Crystal record: Ti4Nb4C5 (Cm)

The starting structure is that of Ti8C5 (R-3m), with half of the Ti replaced by Nb in one ordered arrangement.

Structure relaxed by PBEsol in the program VASP. Relaxed separately: the machine-learned potential PET-OMat-S.

Computing times, on virtual CPUs of a shared server
Method | k-points | One run
PBEsol (VASP) | 6×6×6 | not given
r2SCAN (Quantum ESPRESSO) | 6×6×6 | 9.8 min on 16 CPUs
PET-OMat-S | n/a | under 1 s on 1 CPU
One run is the wall time to compute the 13-atom cell from scratch, at fixed geometry with those k-points, plus any analysis of its bands, orbitals and charges, which differs between methods.

The density of states is a broadened average over interpolated bands, and can be 20% or more from the value at the Fermi level itself. The formation energy's elemental references include diamond-cubic C.

Method | Formation energy (eV/atom) | Volume per atom (Å³) | Bulk modulus (GPa) | Density of states within 0.4 eV of E_F (states/eV per atom)
PBEsol | −0.725 | 12.54 | n/a | 0.47
PET-OMat-S | −0.666 | 12.96 | 192 | n/a

It has no band gap in PBEsol, and the states at the Fermi level are mainly Ti d and Nb d.

At 0 K, PET-OMat-S finds no imaginary vibration at the zone centre.

data_Ti4Nb4C5
_symmetry_space_group_name_H-M 'Cm'
_symmetry_Int_Tables_number 8
_cell_length_a 10.563
_cell_length_b 6.15
_cell_length_c 6.114
_cell_angle_alpha 90
_cell_angle_beta 124.84
_cell_angle_gamma 90
loop_
_atom_site_label
_atom_site_fract_x
_atom_site_fract_y
_atom_site_fract_z
C1 0.2483 0.2534 0.9988
C2 0.9978 0 0.5017
C3 0.5025 0 0.51
C4 0.9953 0 0.9872
Ti1 0.7491 0 0.7632
Ti2 0.0066 0.2433 0.7499
Ti3 0.7537 0 0.2449
Nb1 0.4965 0.2535 0.2506
Nb2 0.2496 0 0.2427
Nb3 0.249 0 0.7517